Relaxed structures: InAlN2

In InAlN2, every Al atom was replaced by B or Ga. Each began in the structure of InAlN2, and the atoms and the lattice relaxed within its symmetry.

InBN2 (P-6m2), unstable to distortion according to a learned potential, relaxed in PBE (VASP):
{"group": "P-6m2", "cell": {"a": 3.391, "c": 4.792}, "sites": [["B", "1b", 0, 0, 0.5], ["In", "1c", "1/3", "2/3", 0], ["N", "1a", 0, 0, 0], ["N", "1d", "1/3", "2/3", 0.5]]}

InBN2 (P-6m2), unstable to distortion according to a learned potential, relaxed in SCAN (VASP):
{"group": "P-6m2", "cell": {"a": 3.369, "c": 4.718}, "sites": [["B", "1b", 0, 0, 0.5], ["In", "1c", "1/3", "2/3", 0], ["N", "1a", 0, 0, 0], ["N", "1d", "1/3", "2/3", 0.5]]}

InGaN2 (P-6m2), unstable to distortion according to a learned potential, relaxed in SCAN (VASP):
{"group": "P-6m2", "cell": {"a": 3.57, "c": 4.762}, "sites": [["Ga", "1b", 0, 0, 0.5], ["In", "1c", "1/3", "2/3", 0], ["N", "1a", 0, 0, 0], ["N", "1d", "1/3", "2/3", 0.5]]}

InGaN2 (P-6m2), held on the lattice of InAlN2, relaxed in PBE (VASP):
{"group": "P-6m2", "cell": {"a": 3.579, "c": 4.671}, "sites": [["Ga", "1b", 0, 0, 0.5], ["In", "1c", "1/3", "2/3", 0], ["N", "1a", 0, 0, 0], ["N", "1d", "1/3", "2/3", 0.5]]}

InGaN2 (P-6m2), held on the lattice of InAlN2, relaxed in SCAN (VASP):
{"group": "P-6m2", "cell": {"a": 3.554, "c": 4.591}, "sites": [["Ga", "1b", 0, 0, 0.5], ["In", "1c", "1/3", "2/3", 0], ["N", "1a", 0, 0, 0], ["N", "1d", "1/3", "2/3", 0.5]]}
